Fe3Co2Ni3 (Pm)

Fe3Co2Ni3 was built from Fe3Co5 (Amm2; itself made from Co by substitution) by replacing 60% of the Co by Ni in an ordered pattern.

PBEsol: plane-wave DFT (VASP), gave the structure
PET-OMat-S: machine-learned potential, relaxed for itself
LAK: meta-GGA DFT (VASP), at the PBEsol geometry

Computing times, on virtual CPUs of a shared server
Method | k-points | One run
PBEsol (VASP) | 9×8×8 | 2.4 min on 12 CPUs
LAK (VASP) | 9×8×8 | 11 min on 16 CPUs
PET-OMat-S | n/a | under 1 s on 1 CPU
One run is the wall time to compute the 8-atom cell from scratch, at fixed geometry with those k-points, plus any analysis of its bands, orbitals and charges, which differs between methods.

The density of states is a broadened average over interpolated bands, and can be 20% or more from the value at the Fermi level itself. Bulk Fe3Co2Ni3 was computed with parallel spins. At its relaxed geometry under PBEsol, one antiparallel start ends about 100 meV per magnetic atom higher, and no other order was tried.

The crystal is monoclinic (Pm). Its primitive cell in POSCAR format:
Fe3Co2Ni3
1.0
0 4.0373 0
-2.4896 0 4.2963
2.4393 0 4.2671
Fe Co Ni
3 2 3
Direct
0.5 0.3275 0.8306
0.5 0.8331 0.3266
0 0.1701 0.1701
0.5 0.8357 0.83
0 0.161 0.6762
0 0.67 0.6688
0.5 0.3366 0.3302
0 0.666 0.1675

Property | PBEsol | PET-OMat-S | LAK
Formation energy (eV/atom) | 0.010 | −0.002 | n/a
Spin moment per atom (μB) | 1.54 | n/a | 1.77
Volume per atom (Å³) | 10.65 | 10.63 | n/a
Bulk modulus (GPa) | n/a | 89 | n/a
Density of states within 0.4 eV of E_F (states/eV per atom) | 1.05 | n/a | 0.63

It has no band gap in PBEsol, and the states at the Fermi level are mainly Fe d, Ni d and Co d. The force field EAM disagrees on the bulk modulus, giving 149 GPa.

At 0 K, PET-OMat-S finds no imaginary vibration in a supercell of 64 atoms. Its PBEsol energy of mixing from Fe3Co5 and Fe3Ni5 in the Amm2 structure is −19 meV/atom.